Relaxed structures: NbNi4

Films of NbNi4 with (001) faces were cut to different thicknesses. Each has the bulk's composition, and bare surfaces. Indices refer to the conventional cell of the ordered crystal (Imma). The in-plane lattice was held at the bulk's, and all atoms relaxed.

NbNi4 (Imma), relaxed in PBEsol:
{"group": "Imma", "cell": {"a": 3.785, "b": 5.039, "c": 12.227}, "sites": [["Nb", "4e", 0, 0.25, 0.3879], ["Ni", "4a", 0, 0, 0], ["Ni", "4e", 0, 0.25, 0.6034], ["Ni", "8h", 0, 0.016, 0.8054]]}

The (001) surface of NbNi4 (Imma), 6.1 Å film, relaxed in r2SCAN:
10
Lattice="5.0607 0 0 0 3.79 0 0 0 17.7594" pbc="T T F"
Ni 2.577 1.895 6.513
Ni 5.014 1.895 6.513
Nb 1.265 0 7.502
Ni 3.796 0 7.681
Ni 0 1.895 8.88
Ni 2.53 1.895 8.88
Ni 1.265 0 10.079
Nb 3.796 0 10.258
Ni 0.047 1.895 11.247
Ni 2.483 1.895 11.247

The (001) surface of NbNi4 (Imma), 6.1 Å film, relaxed in PBEsol:
10
Lattice="5.0386 0 0 0 3.7847 0 0 0 17.7594" pbc="T T F"
Ni 2.561 1.892 6.513
Ni 4.997 1.892 6.513
Nb 1.26 0 7.517
Ni 3.779 0 7.675
Ni 0 1.892 8.88
Ni 2.519 1.892 8.88
Ni 1.26 0 10.084
Nb 3.779 0 10.242
Ni 0.042 1.892 11.246
Ni 2.478 1.892 11.246

The (001) surface of NbNi4 (Imma), 12.2 Å film, relaxed in r2SCAN:
20
Lattice="5.0607 0 0 0 3.79 0 0 0 23.873" pbc="T T F"
Ni 2.568 1.895 6.495
Ni 5.023 1.895 6.495
Nb 1.265 0 7.506
Ni 3.796 0 7.668
Ni 2.543 1.895 8.867
Ni 5.048 1.895 8.867
Ni 1.265 0 10.143
Nb 3.796 0 10.259
Ni 0.088 1.895 11.253
Ni 2.442 1.895 11.253
Ni 0.088 0 12.62
Ni 2.442 0 12.62
Nb 3.796 1.895 13.614
Ni 1.265 1.895 13.73
Ni 2.543 0 15.006
Ni 5.048 0 15.006
Ni 3.796 1.895 16.205
Nb 1.265 1.895 16.367
Ni 2.568 0 17.378
Ni 5.023 0 17.378

The (001) surface of NbNi4 (Imma), 12.2 Å film, relaxed in PBEsol:
20
Lattice="5.0386 0 0 0 3.7847 0 0 0 23.873" pbc="T T F"
Ni 2.554 1.892 6.515
Ni 5.004 1.892 6.515
Nb 1.26 0 7.532
Ni 3.779 0 7.68
Ni 2.53 1.892 8.881
Ni 5.027 1.892 8.881
Ni 1.26 0 10.157
Nb 3.779 0 10.261
Ni 0.082 1.892 11.26
Ni 2.437 1.892 11.26
Ni 0.082 0 12.613
Ni 2.437 0 12.613
Nb 3.779 1.892 13.612
Ni 1.26 1.892 13.716
Ni 2.53 0 14.992
Ni 5.027 0 14.992
Ni 3.779 1.892 16.193
Nb 1.26 1.892 16.341
Ni 2.554 0 17.358
Ni 5.004 0 17.358

The (001) surface of NbNi4 (Imma), 18.3 Å film, relaxed in r2SCAN:
30
Lattice="5.0607 0 0 0 3.79 0 0 0 29.9866" pbc="T T F"
Ni 2.568 1.895 6.481
Ni 5.023 1.895 6.481
Nb 1.265 0 7.491
Ni 3.796 0 7.655
Ni 2.544 1.895 8.853
Ni 5.047 1.895 8.853
Ni 1.265 0 10.125
Nb 3.796 0 10.248
Ni 0.09 1.895 11.24
Ni 2.44 1.895 11.24
Ni 0.084 0 12.605
Ni 2.447 0 12.605
Nb 3.796 1.895 13.617
Ni 1.265 1.895 13.725
Ni 0 0 14.993
Ni 2.53 0 14.993
Ni 3.796 1.895 16.262
Nb 1.265 1.895 16.37
Ni 2.614 0 17.381
Ni 4.977 0 17.381
Ni 2.621 1.895 18.747
Ni 4.97 1.895 18.747
Nb 1.265 0 19.739
Ni 3.796 0 19.862
Ni 0.013 1.895 21.134
Ni 2.517 1.895 21.134
Ni 1.265 0 22.332
Nb 3.796 0 22.495
Ni 0.038 1.895 23.506
Ni 2.493 1.895 23.506

The (001) surface of NbNi4 (Imma), 18.3 Å film, relaxed in PBEsol:
30
Lattice="5.0386 0 0 0 3.7847 0 0 0 29.9866" pbc="T T F"
Ni 2.553 1.892 6.514
Ni 5.004 1.892 6.514
Nb 1.26 0 7.531
Ni 3.779 0 7.681
Ni 2.531 1.892 8.882
Ni 5.027 1.892 8.882
Ni 1.26 0 10.153
Nb 3.779 0 10.264
Ni 0.084 1.892 11.261
Ni 2.435 1.892 11.261
Ni 0.078 0 12.614
Ni 2.441 0 12.614
Nb 3.779 1.892 13.626
Ni 1.26 1.892 13.725
Ni 0 0 14.993
Ni 2.519 0 14.993
Ni 3.779 1.892 16.262
Nb 1.26 1.892 16.36
Ni 2.597 0 17.372
Ni 4.96 0 17.372
Ni 2.604 1.892 18.726
Ni 4.954 1.892 18.726
Nb 1.26 0 19.722
Ni 3.779 0 19.834
Ni 0.012 1.892 21.104
Ni 2.508 1.892 21.104
Ni 1.26 0 22.306
Nb 3.779 0 22.456
Ni 0.034 1.892 23.472
Ni 2.485 1.892 23.472
